Crystal record: HfTi7Si8 (Fmmm)

The starting structure is that of TiSi (Pmm2), with 1/8 of the Ti replaced by Hf in one ordered arrangement.

Method
We optimised the atoms and lattice with plane-wave r2SCAN in VASP, keeping the symmetry. For comparison we relaxed it with PBEsol (VASP).

Computing times, on virtual CPUs of a shared Intel Xeon server
Method | k-points | One run
r2SCAN (VASP) | 6×6×6 | not given
r2SCAN (GPAW) | 6×6×6 | 14 min on 8 CPUs
PBEsol (VASP) | 6×6×6 | not given
One run is the wall time to compute the 16-atom cell from scratch, at fixed geometry with those k-points, plus any analysis of its bands, orbitals and charges, which differs between methods.

The density of states is a broadened average over interpolated bands, and can be 20% or more from the value at the Fermi level itself. The k-mesh alone can make changes of about 3% in the density of states, so its trend here is hardly resolved.

Structure
The crystal is orthorhombic (Fmmm). Its primitive cell in extended XYZ format, in Å:
16
Lattice="-4.2608 7.5699 0 0 7.5699 -3.6829 -4.2608 0 -3.6829" pbc="T T T"
Si -4.203 13.225 -3.683
Si -4.203 1.915 -3.683
Si -6.175 9.495 -5.612
Si -1.914 5.645 -1.929
Si -3.886 5.655 -3.683
Si -3.886 9.485 -3.683
Si -1.914 1.925 -1.754
Si -6.175 13.215 -5.436
Ti -1.914 7.57 -3.683
Ti -4.045 7.57 -5.524
Ti -4.045 3.785 -1.841
Ti -6.175 3.915 -3.683
Ti -4.045 7.57 -1.841
Ti -8.305 11.355 -5.524
Ti -6.175 11.224 -3.683
Hf -6.175 7.57 -3.683

Properties
Property | r2SCAN | PBEsol
Formation energy (eV/atom) | −0.512 | −0.605
Volume per atom (Å³) | 14.85 | 14.51
Density of states within 0.4 eV of E_F (states/eV per atom) | 0.54 | 0.59

It has no band gap in r2SCAN, and the states at the Fermi level are mainly Ti d. The machine-learned potential SevenNet-0 has no result, as it relaxes the parent to another structure.